Relaxed structures: Y6As5S

In Y6As5S, one Y atom in 18 (site 2 of 2) was replaced by Sc, La or Gd. All runs used one cell of 36 atoms, in which the atoms and the lattice relaxed.

Y6As5S (C2/m), relaxed in PBEsol:
{"group": "C2/m", "cell": {"a": 6.992, "b": 12.098, "c": 6.99, "beta": 109.5}, "sites": [["As", "2a", 0, 0, 0], ["As", "4g", 0, 0.333, 0], ["As", "4h", 0, 0.1668, 0.5], ["S", "2d", 0, 0.5, 0.5], ["Y", "4i", 0.2492, 0.5, 0.2492], ["Y", "8j", 0.2495, 0.3337, 0.7496]]}

Sc substituting for Y (site 2 of 2) in Y6As5S (C2/m), 1 in 18, relaxed in PBEsol:
36
Lattice="1.164 -6.0353 6.5733 1.1613 6.0286 6.5676 -9.2926 -0.001 6.5736" pbc="T T T"
As -1.157 -2.012 3.292
As -1.099 2.014 3.265
Y -3.488 -2.007 4.927
Y 0.022 -0.012 4.94
Y -3.486 2.003 4.927
As -2.319 -4.019 6.576
As -2.32 -0.004 6.573
As -9.262 0.051 6.614
As -2.32 4.017 6.572
Y -1.152 -6.026 8.22
Y -8.123 -1.993 8.224
Y -1.148 -2.015 8.226
Y -4.665 0.002 8.207
Y -1.156 2.002 8.217
S -6.992 0.034 9.828
As -3.484 -2.017 9.858
S 0.005 -0.005 9.861
As -3.487 2.007 9.853
S -3.487 6.026 9.854
Y -5.815 -2.008 11.494
Y 1.175 -1.996 11.51
Y -2.317 -0.005 11.505
Y -5.82 1.995 11.484
Y 1.164 2 11.501
Y -5.817 6.012 11.49
As -4.648 -0.006 13.139
As -8.127 2.013 13.147
As -4.65 4.009 13.135
As -4.704 -4.027 13.166
As -8.104 -2.063 13.181
Sc -6.978 -4.008 14.773
Y -3.491 -2.021 14.781
Y -6.973 -0.011 14.782
Y -3.481 1.997 14.786
As -5.838 -2.068 16.387
As -5.808 2.004 16.425

Sc substituting for Y (site 2 of 2) in Y6As5S (C2/m), 1 in 18, relaxed in r2SCAN:
36
Lattice="1.1792 -6.1136 6.6568 1.1756 6.1055 6.6501 -9.4099 -0.0009 6.6565" pbc="T T T"
Y -2.334 0.009 1.662
As -1.171 -2.039 3.334
S -4.706 -0.001 3.329
As -1.116 2.04 3.303
Y 0.009 -4.073 5.003
Y -3.526 -2.042 4.996
Y 0.013 -0.009 5.002
Y -3.525 2.037 4.994
Y 0.015 4.078 5
As -2.349 -4.079 6.659
As -9.38 0.049 6.696
As -2.349 -0.003 6.655
As -2.35 4.074 6.654
Y -8.23 -2.027 8.324
Y -1.168 -2.05 8.323
Y -4.715 0 8.309
Y -1.176 2.037 8.314
As -3.527 -2.045 9.983
S -7.077 0.027 9.958
S 0.005 -0.006 9.986
As -3.53 2.032 9.978
Y -5.881 -2.047 11.649
Y -5.89 2.028 11.633
Y -5.9 6.092 11.643
Y -2.356 -0.007 11.654
As -4.76 -4.086 13.336
As -8.208 -2.08 13.345
As -4.706 -0.007 13.305
As -8.23 2.032 13.313
As -4.709 4.066 13.3
Sc -7.076 -4.043 14.947
Y -3.54 -2.057 14.964
Y -7.051 -0.013 14.966
Y -3.53 2.031 14.967
As -5.911 -2.094 16.596
As -5.881 2.028 16.633

La substituting for Y (site 2 of 2) in Y6As5S (C2/m), 1 in 18, relaxed in PBEsol:
36
Lattice="1.1669 -6.0684 6.611 1.1686 6.0738 6.6156 -9.3612 0.0012 6.6214" pbc="T T T"
S -4.678 0.003 3.311
Y -3.513 -2.018 4.961
Y -6.999 0.019 4.981
Y -0.018 0.011 4.959
As -5.847 -2.022 6.624
As 1.144 -1.986 6.581
As -2.345 0.004 6.614
As -5.793 2.032 6.603
As 1.164 2.028 6.609
As -2.346 4.044 6.614
Y -4.679 -4.046 8.273
Y -1.184 -2.009 8.262
Y -4.668 -0.005 8.272
La -8.18 2.006 8.288
Y -1.172 2.023 8.268
Y -4.666 4.066 8.284
As -7.021 -4.041 9.927
As -0.065 -4.044 9.933
As -3.511 -2.022 9.924
S -0.009 0.006 9.915
As -3.51 2.03 9.928
As -0.008 4.049 9.917
S -6.987 -0.053 9.974
As -6.993 4.098 9.967
Y -2.349 -4.047 11.571
Y -5.845 -2.021 11.582
Y 1.143 -2.029 11.558
Y -2.342 0.005 11.582
Y -5.845 2.028 11.592
Y 1.157 2.023 11.562
As -4.679 0.006 13.238
As 2.306 -0.041 13.185
As -1.177 2.032 13.226
Y -7.026 0.015 14.881
Y -0.023 -0.004 14.867
Y -7.024 4.041 14.887

La substituting for Y (site 2 of 2) in Y6As5S (C2/m), 1 in 18, relaxed in r2SCAN:
36
Lattice="1.1811 -6.1465 6.695 1.1834 6.1524 6.7 -9.4812 0.001 6.7064" pbc="T T T"
S -4.739 0.001 3.352
Y -3.554 -2.054 5.03
Y -7.101 0.016 5.046
Y -0.028 0.01 5.029
Y -0.017 4.085 5.019
As -5.923 -2.041 6.709
As 1.157 -2.004 6.665
As -2.375 0.003 6.699
As 1.179 2.048 6.693
As -5.867 2.051 6.683
Y -4.745 -4.089 8.373
Y -1.204 -2.045 8.363
Y -4.718 -0.004 8.371
La -8.289 2.039 8.391
Y -1.193 2.059 8.369
Y -4.731 4.109 8.382
As -3.557 -2.046 10.05
S -0.01 0.006 10.041
As -0.008 4.102 10.043
As -7.112 -4.093 10.053
As -0.067 -4.096 10.064
S -7.076 -0.055 10.102
As -3.556 2.057 10.054
As -7.081 4.151 10.094
Y -2.374 -4.089 11.725
Y -5.917 -2.053 11.732
Y -2.383 0.006 11.734
Y -5.914 2.064 11.746
Y 1.176 2.059 11.715
As -1.194 -2.042 13.395
As -4.74 0.007 13.407
As 2.333 -0.041 13.353
As -1.193 2.052 13.395
Y -7.106 0.015 15.067
Y -0.014 -0.003 15.055
Y -7.121 4.084 15.071

Gd substituting for Y (site 2 of 2) in Y6As5S (C2/m), 1 in 18, spin-polarized, relaxed in PBEsol:
36
Lattice="1.1654 -6.0521 6.5923 1.1658 6.0531 6.5931 -9.3279 0.0001 6.5979" pbc="T T T"
S -4.664 0.001 3.299
Y -3.501 -2.012 4.944
Y 0.001 0.001 4.949
Y -3.501 2.013 4.944
Y -6.989 0.003 4.954
As -2.333 -4.031 6.593
As 1.163 -2.017 6.59
As -2.332 0.001 6.594
As 1.165 2.022 6.592
As -2.333 4.032 6.594
Y -4.661 -4.038 8.246
Y -8.16 -2.015 8.247
Y -1.166 -2.011 8.243
Y -4.665 -0.001 8.239
Y -1.164 2.014 8.244
Y -4.659 4.043 8.248
Gd -8.157 2.009 8.251
As -6.996 -4.033 9.893
As -0.008 -4.033 9.891
As -3.498 -2.018 9.892
S -6.99 -0.009 9.901
S -0.002 0.002 9.889
As -3.498 2.02 9.892
As -6.993 4.041 9.898
As -0.001 4.034 9.889
Y -5.832 -2.012 11.539
Y 1.159 -2.014 11.533
Y -2.329 0.001 11.544
Y -5.831 2.015 11.541
Y 1.161 2.013 11.534
As -4.657 -4.03 13.187
As -4.664 0.002 13.189
As 2.327 -0.005 13.18
As -4.664 4.033 13.19
Y -7 0.003 14.833
Y -0.008 0 14.829

Gd substituting for Y (site 2 of 2) in Y6As5S (C2/m), 1 in 18, spin-polarized, relaxed in r2SCAN:
36
Lattice="1.1797 -6.13 6.676 1.1803 6.1311 6.677 -9.4471 0.0001 6.6824" pbc="T T T"
S -4.723 0 3.341
Y 0.001 -4.082 5.009
Y -3.54 -2.048 5.013
Y -7.089 0.003 5.022
Y -0.01 0.002 5.016
Y -3.541 2.048 5.013
Y -0.001 4.081 5.01
As -5.904 -2.04 6.681
As 1.176 -2.034 6.672
As -2.363 0 6.678
As -5.895 2.041 6.677
As 1.18 2.041 6.676
Y -4.727 -4.081 8.345
Y -1.186 -2.047 8.343
Y -4.715 0 8.341
Y -1.185 2.049 8.343
Y -4.724 4.085 8.347
As -7.086 -4.085 10.019
As -0.012 -4.085 10.018
As -3.543 -2.044 10.017
S -7.079 -0.01 10.029
S -0.002 0.001 10.015
As -3.543 2.046 10.018
As -7.081 4.094 10.026
As -0.002 4.086 10.015
Y -5.902 -2.047 11.692
Y -2.37 0.001 11.695
Y -5.901 2.05 11.694
As 2.355 -0.006 13.346
As -1.183 -2.039 13.354
As -4.724 0.002 13.358
As -1.183 2.041 13.354
Gd -7.087 -4.085 15.027
Y -7.08 0.003 15.018
Y 0.002 0 15.013
Y -7.089 4.082 15.024
